Relaxed structures from a DFT study of Si on O's site in TeO2 (P41212)

They can include metastable forms and reference structures, such as a clean host or a free molecule. Learned potentials proposed many of the starting structures, and made any amorphous part.

A periodic cell (31 O, 1 Si and 16 Te atoms, charge +3, net moment 1 μB), relaxed in DD-RSH-CAM:
48
Lattice="-9.6885 0 0 0 -9.6885 0 -4.8443 -4.8443 7.7035" pbc="T T T"
O -3.192 -5.84 0.597
O -3.05 -1.089 0.65
Te -9.834 -0.748 0.63
O -8.683 -7.025 0.692
O -7.968 -0.989 0.894
O -8.928 -3.473 1.281
O -4.175 -8.318 1.37
O -4.263 -3.495 1.407
Te -2.656 -7.028 1.927
Te -2.772 -2.414 1.889
Te -7.267 -2.324 2.077
Te -7.43 -7.481 2.215
O -10.503 -10.226 2.438
O -5.98 -10.489 2.459
O -10.996 -5.506 2.455
O -6.17 -5.621 2.634
O -3.608 -11.393 3.391
O -8.621 -6.726 3.431
O -3.687 -6.594 3.398
O -8.319 -11.467 3.483
Te -4.888 -9.903 3.842
Te -9.852 -5.031 3.813
Te -5.013 -5.055 3.931
Te -9.541 -9.701 4.044
O -6.595 -8.367 4.259
O -11.331 -3.652 4.329
O -11.186 -8.604 4.434
O -6.527 -3.61 4.39
O -10.127 -10.963 5.23
O -5.567 -10.852 5.255
O -10.397 -6.073 5.256
O -5.552 -6.099 5.396
Te -11.795 -12.168 5.668
Te -7.212 -12.175 5.67
Te -11.834 -7.426 5.738
Te -7.12 -7.319 5.694
O -13.335 -13.404 6.212
O -13.2 -9.013 6.291
O -8.502 -8.946 6.28
O -8.32 -4.072 6.315
O -10.783 -12.802 7.099
O -6.069 -12.61 7.146
O -6.095 -8.113 7.07
O -10.834 -7.905 7.212
Si -14.223 -12.946 7.435
Te -14.438 -9.364 7.604
Te -9.516 -14.243 7.657
Te -9.576 -9.512 7.678

A periodic cell (31 O, 1 Si and 16 Te atoms, charge +2), relaxed in DD-RSH-CAM:
48
Lattice="-9.6885 0 0 0 -9.6885 0 -4.8443 -4.8443 7.7035" pbc="T T T"
Te -9.405 -9.458 0.072
O -3.102 -6.121 0.406
O -8.118 -6.219 0.501
O -7.906 -1.074 0.6
O -3.141 -1.126 0.575
O -4.382 -8.51 1.306
O -4.096 -3.59 1.312
O -9.006 -3.572 1.366
Si -8.491 -7.388 1.509
Te -5.9 -6.896 1.627
Te -2.663 -7.135 1.885
Te -2.6 -2.286 1.933
Te -7.467 -2.247 1.985
O -11.043 -10.394 2.505
O -6.153 -10.478 2.561
O -1.867 -5.548 2.699
O -9.362 -7.021 2.761
O -4.231 -6.743 2.897
O -6.452 -5.559 2.992
O -3.733 -11.573 3.338
O -8.615 -11.441 3.337
Te -10.031 -5.198 3.732
Te -9.91 -9.9 3.871
Te -4.979 -9.939 3.883
Te -5.075 -4.862 4.081
O -6.376 -8.467 4.338
O -11.467 -8.589 4.418
O -11.259 -3.724 4.38
O -6.451 -3.631 4.593
O -10.348 -6.213 5.223
O -10.388 -10.984 5.292
O -5.522 -10.906 5.361
O -5.35 -6.099 5.414
Te -11.91 -12.324 5.727
Te -6.966 -7.361 5.678
Te -11.958 -7.472 5.795
Te -7.085 -12.208 5.965
O -8.289 -8.857 6.193
O -13.324 -4.179 6.21
O -13.207 -8.988 6.345
O -8.333 -4.133 6.357
O -10.893 -12.97 7.123
O -5.96 -7.915 7.149
O -10.803 -7.932 7.175
O -5.954 -12.705 7.342
Te -9.445 -9.397 7.526
Te -14.439 -9.422 7.647
Te -9.504 -4.857 7.583

A periodic cell (31 O, 1 Si and 16 Te atoms, charge +1, net moment 1 μB), relaxed in DD-RSH-CAM:
48
Lattice="-9.6885 0 0 0 -9.6885 0 -4.8443 -4.8443 7.7035" pbc="T T T"
Te -4.707 -4.509 0.037
O -3.138 -5.769 0.54
O -3.122 -0.851 0.706
O -8.974 -7.668 0.965
O -4.253 -8.146 1.276
O -8.899 -3.645 1.308
O -4.164 -3.351 1.346
O -8.138 -10.554 1.42
Te -2.647 -6.983 1.856
Te -2.523 -2.087 1.932
Te -7.378 -6.963 1.953
Te -7.241 -2.297 2.2
O -10.971 -5.501 2.456
O -10.813 -10.488 2.623
O -5.955 -10.534 2.573
O -6.072 -5.442 2.574
O -3.693 -6.526 3.304
O -3.572 -11.335 3.424
O -8.499 -6.571 3.392
O -8.283 -11.705 3.694
Te -9.862 -4.961 3.823
Te -4.892 -9.873 3.941
Te -9.681 -9.842 3.922
Te -4.925 -4.965 3.942
O -6.596 -8.559 4.33
O -11.332 -3.537 4.302
O -6.474 -3.662 4.45
O -11.153 -8.646 4.463
O -10.424 -6.034 5.23
O -5.521 -10.872 5.335
O -5.483 -6.128 5.297
O -10.021 -10.959 5.357
Te -11.788 -12.04 5.649
Te -7.235 -12.235 5.712
Te -7.156 -7.512 5.706
Te -11.889 -7.414 5.694
O -13.45 -13.08 6.003
O -8.557 -8.841 6.228
O -8.477 -4.059 6.235
O -13.226 -9.029 6.286
O -10.952 -12.855 7.099
O -6.143 -12.854 7.149
O -6.137 -8.351 7.076
O -10.904 -7.809 7.203
Si -14.285 -13.261 7.341
Te -14.407 -9.5 7.625
Te -14.164 -6.014 7.576
Te -9.55 -14.234 7.691

A periodic cell (31 O, 1 Si and 16 Te atoms), relaxed in DD-RSH-CAM:
48
Lattice="-9.6885 0 0 0 -9.6885 0 -4.8443 -4.8443 7.7035" pbc="T T T"
Te -4.7 -4.527 0.193
O -8.77 -7.192 0.613
O -3.128 -5.765 0.623
O -3.001 -0.786 0.763
O -7.833 -0.922 1.091
O -4.236 -8.149 1.258
O -8.905 -3.537 1.274
O -4.063 -3.265 1.368
Te -2.653 -7.04 1.885
Te -2.43 -2.04 1.976
Te -7.214 -2.359 2.115
Te -7.766 -7.863 2.249
O -5.855 -5.229 2.287
O -5.923 -10.544 2.549
O -10.963 -5.567 2.49
O -10.8 -10.425 2.777
O -3.673 -6.609 3.353
O -8.296 -11.59 3.546
O -3.542 -11.287 3.454
O -8.612 -6.687 3.538
Te -4.955 -5.017 3.832
Te -4.868 -9.899 3.914
Te -9.838 -5.061 3.853
Te -9.633 -9.853 4.093
O -6.803 -8.576 4.317
O -11.288 -3.551 4.28
O -6.509 -3.625 4.385
O -11.184 -8.685 4.621
O -5.74 -6.189 5.069
O -5.538 -10.858 5.32
O -10.475 -6.017 5.314
O -9.946 -11.101 5.441
Te -7.239 -12.213 5.658
Te -11.743 -12.095 5.666
Te -7.268 -7.424 5.677
Te -11.924 -7.426 5.797
O -3.761 -13.085 5.896
O -8.433 -4.062 6.247
O -13.245 -9.057 6.313
O -8.58 -8.841 6.354
O -6.103 -8.183 6.997
O -10.982 -13.042 7.083
O -6.124 -12.754 7.114
Si -14.243 -13.079 7.272
O -10.986 -7.772 7.34
Te -14.484 -9.415 7.63
Te -9.515 -14.262 7.685
Te -14.269 -5.838 7.673

A periodic cell (31 O, 1 Si and 16 Te atoms, charge -1, net moment 1 μB), relaxed in DD-RSH-CAM:
48
Lattice="-9.6885 0 0 0 -9.6885 0 -4.8443 -4.8443 7.7035" pbc="T T T"
Te -9.395 -0.96 0.053
Te -4.67 -4.528 0.185
O -8.791 -7.15 0.625
O -3.069 -5.72 0.615
O -2.966 -0.772 0.787
O -4.211 -8.056 1.104
O -7.762 -0.974 1.103
O -4.004 -3.276 1.347
O -9.145 -3.593 1.38
Te -2.658 -7.049 1.854
Te -2.359 -2.061 1.94
Te -7.165 -2.399 2.191
Te -7.728 -7.851 2.267
O -5.825 -5.191 2.26
O -10.989 -5.578 2.505
O -5.802 -10.791 2.566
O -10.776 -10.422 2.799
O -3.695 -6.622 3.315
O -3.446 -11.342 3.445
O -8.635 -6.669 3.515
O -8.239 -11.506 3.606
Te -4.933 -5.006 3.817
Te -4.737 -9.941 3.923
Te -9.857 -5.063 3.86
Te -9.647 -9.82 4.121
O -6.863 -8.496 4.266
O -6.508 -3.596 4.338
O -11.311 -3.532 4.268
O -11.24 -8.707 4.667
O -5.748 -6.159 5.03
O -5.756 -10.838 5.276
O -10.531 -6.04 5.289
O -9.963 -11.078 5.454
Te -7.232 -12.15 5.61
Te -7.292 -7.373 5.645
Te -11.761 -12.092 5.664
O -3.8 -13.059 5.901
Te -11.957 -7.459 5.867
O -8.478 -4.2 6.192
O -8.566 -8.836 6.334
O -13.169 -9.049 6.534
O -6.09 -8.121 6.92
O -11.019 -13.107 7.041
O -6.14 -12.777 7.089
Si -14.258 -13.05 7.289
O -10.92 -7.746 7.356
Te -9.513 -14.291 7.661
Te -4.888 -9.42 7.669

A periodic cell (31 O, 1 Si and 16 Te atoms, charge -2), relaxed in DD-RSH-CAM:
48
Lattice="-9.6885 0 0 0 -9.6885 0 -4.8443 -4.8443 7.7035" pbc="T T T"
Te -4.73 -9.561 0.058
O -7.891 -1.263 0.441
O -7.703 -5.837 0.502
O -3.044 -1.124 0.545
O -3.031 -5.982 0.57
O -8.951 -3.584 1.322
O -4.066 -3.51 1.315
O -4.188 -8.448 1.408
Si -9.487 -8.105 1.652
Te -7.406 -2.325 1.876
Te -2.59 -2.245 1.937
Te -7.262 -6.995 1.966
Te -2.564 -7.025 2.027
O -6.008 -5.193 2.391
O -6.174 -10.408 2.45
O -11.076 -10.43 2.595
O -10.95 -5.517 2.566
O -8.593 -11.415 3.158
O -3.791 -11.44 3.267
O -3.707 -6.359 3.355
O -8.307 -6.34 3.423
Te -9.694 -9.71 3.623
Te -5.058 -9.902 3.836
Te -9.815 -4.933 3.921
Te -5.009 -4.876 3.891
O -6.658 -8.626 4.348
O -11.327 -8.387 4.292
O -6.742 -3.667 4.363
O -11.341 -3.687 4.469
O -5.672 -6.175 5.042
O -5.573 -11 5.223
O -10.293 -6.102 5.275
O -10.458 -11.067 5.672
Te -11.857 -7.41 5.747
Te -7.202 -12.303 5.799
Te -7.072 -7.497 5.761
Te -11.842 -12.234 5.873
O -13.408 -4.472 6.135
O -13.149 -9.019 6.235
O -8.342 -9.024 6.347
O -8.59 -4.078 6.307
O -5.875 -8.102 7.037
O -6.095 -13.006 7.069
O -10.762 -8.013 7.115
O -11.067 -13.1 7.353
Te -14.197 -9.596 7.644
Te -14.431 -5.002 7.556
Te -9.48 -9.537 7.701

A periodic cell (31 O, 1 Si and 16 Te atoms, charge -2), relaxed in DD-RSH-CAM:
48
Lattice="-9.6885 0 0 0 -9.6885 0 -4.8443 -4.8443 7.7035" pbc="T T T"
Te -9.35 -4.753 0.201
Te -4.756 -4.477 0.182
O -8.635 -7.487 0.346
O -3.304 -5.781 0.504
O -3.031 -0.781 0.709
O -4.183 -8.16 1.184
O -4.091 -3.219 1.337
O -8.07 -0.858 1.298
O -8.748 -3.48 1.46
Te -2.67 -6.964 1.786
Te -2.444 -2.013 1.956
O -5.761 -5.222 2.117
Te -7.181 -2.282 2.142
Te -8.416 -7.224 2.436
O -1.634 -5.28 2.434
O -5.933 -10.381 2.571
O -10.732 -10.345 2.653
O -3.73 -6.69 3.25
O -3.499 -11.239 3.406
O -8.171 -11.635 3.67
Te -4.881 -4.987 3.709
Te -10.021 -5.054 3.77
Te -4.972 -9.788 4.019
Te -9.68 -9.712 4.039
O -11.147 -3.352 4.167
O -6.473 -3.691 4.254
O -11.182 -8.591 4.55
O -6.567 -8.732 4.586
O -8.394 -6.815 4.582
O -5.576 -6.119 4.999
O -10.888 -5.874 5.179
O -5.465 -11.053 5.267
O -10.075 -10.927 5.408
Te -7.173 -12.274 5.563
Te -11.763 -12.07 5.629
O -3.616 -3.696 5.721
Te -7.182 -7.461 5.808
Te -12.103 -7.432 5.773
O -8.435 -4.146 6.154
O -8.583 -8.732 6.369
O -13.1 -9.152 6.45
O -6.041 -13.003 6.933
O -10.87 -12.966 6.98
Si -4.475 -13.333 7.063
O -11.06 -7.569 7.276
O -5.988 -8.723 7.386
Te -9.495 -14.268 7.621
Te -14.273 -6.039 7.645

A periodic cell (32 O and 16 Te atoms), relaxed in HSE06:
48
Lattice="-9.6885 0 0 0 -9.6885 0 -4.8443 -4.8443 7.7035" pbc="T T T"
Te -9.511 -9.5 0.013
Te -4.659 -9.503 0.005
Te -9.498 -4.66 0.012
Te -4.66 -4.655 0.007
O -7.912 -5.951 0.521
O -3.083 -5.95 0.524
O -7.942 -1.108 0.532
O -3.067 -1.108 0.516
O -8.98 -8.358 1.393
O -4.126 -8.371 1.399
O -8.964 -3.535 1.409
O -4.127 -3.522 1.401
Te -7.388 -7.085 1.918
Te -2.547 -7.083 1.914
Te -7.392 -2.235 1.926
Te -2.542 -2.238 1.915
O -10.895 -10.362 2.438
O -6.064 -10.342 2.435
O -10.903 -5.512 2.434
O -6.053 -5.518 2.439
O -3.639 -11.394 3.332
O -8.481 -6.552 3.338
O -3.634 -6.561 3.343
O -8.474 -11.415 3.367
Te -9.815 -9.835 3.869
Te -4.968 -9.83 3.857
Te -9.808 -4.988 3.855
Te -4.962 -4.988 3.861
O -11.403 -8.545 4.37
O -6.562 -8.545 4.379
O -11.408 -3.699 4.375
O -6.565 -3.709 4.373
O -5.485 -10.971 5.244
O -10.326 -6.121 5.247
O -10.332 -10.958 5.268
O -5.483 -6.124 5.251
Te -11.935 -12.265 5.774
Te -7.087 -12.257 5.763
Te -11.927 -7.413 5.767
Te -7.08 -7.41 5.772
O -13.251 -8.965 6.292
O -8.41 -8.966 6.289
O -13.257 -4.13 6.289
O -8.418 -4.118 6.282
O -10.843 -12.8 7.199
O -5.995 -12.788 7.191
O -10.834 -7.943 7.191
O -5.989 -7.95 7.196
